Be4Mg2SeTe5 (Cm)

This crystal was derived from Hg4Zn2SeTe5 (Cm; itself made from HgTe by substitution) by replacing Zn by Mg, then replacing Hg by Be.

The geometry is from r2SCAN (VASP, 450 eV cutoff) under symmetry constraints. Single-point runs followed with the hybrid HSE06 (VASP). Values from PBEsol (VASP) and the machine-learned potential PET-OMAD-S follow a separate relaxation.

Computing times, on virtual CPUs of a shared Intel Xeon server
Method | k-points | One run
r2SCAN (VASP) | 6×6×6 | not given
r2SCAN (GPAW) | 6×6×6 | 26 min on 8 CPUs
PBEsol (VASP) | 6×6×6 | not given
mBJ (VASP) | 6×6×6 | not given
HSE06 (VASP) | 4×4×4 | not given
PET-OMAD-S | n/a | under 1 s on 1 CPU
One run is the wall time to compute the 12-atom cell from scratch, at fixed geometry with those k-points, plus any analysis of its bands, orbitals and charges, which differs between methods.

Spin-orbit coupling is left out of the properties listed below, though the crystal holds Te.

The crystal is monoclinic (Cm). Its primitive cell in extended XYZ format, in Å:
12
Lattice="0 -4.1152 0 -6.8643 2.0576 0.0445 -1.8029 2.0576 -10.638" pbc="T T T"
Mg -4.299 2.058 -5.591
Mg -3.781 0 -1.647
Se -3.528 0 -6.877
Te -6.975 2.058 -4.857
Te -3.001 -2.058 -3.208
Te -6.479 0 -1.206
Te -4.229 2.058 -9.917
Te -7.362 0 -8.342
Be -1.844 -2.058 -10.529
Be -4.82 0 -8.694
Be -1.267 0 -7.143
Be -0.623 -2.058 -3.561

Property | Method and value
Band gap (eV) | r2SCAN gives 2.58, HSE06 gives 2.92, PBEsol gives 2.00
Formation energy (eV/atom) | r2SCAN gives −0.678, PBEsol gives −0.519, PET-OMAD-S gives −0.528
Volume per atom (Å³) | r2SCAN gives 25.07, PBEsol gives 24.55, PET-OMAD-S gives 24.51
Bulk modulus (GPa) | PET-OMAD-S gives 50

In r2SCAN the gap is indirect; the valence edge is mainly Te p; the conduction edge is mainly Be p, Te d and Te s.

At 0 K, PET-OMAD-S finds no imaginary vibration in a supercell of 24 atoms.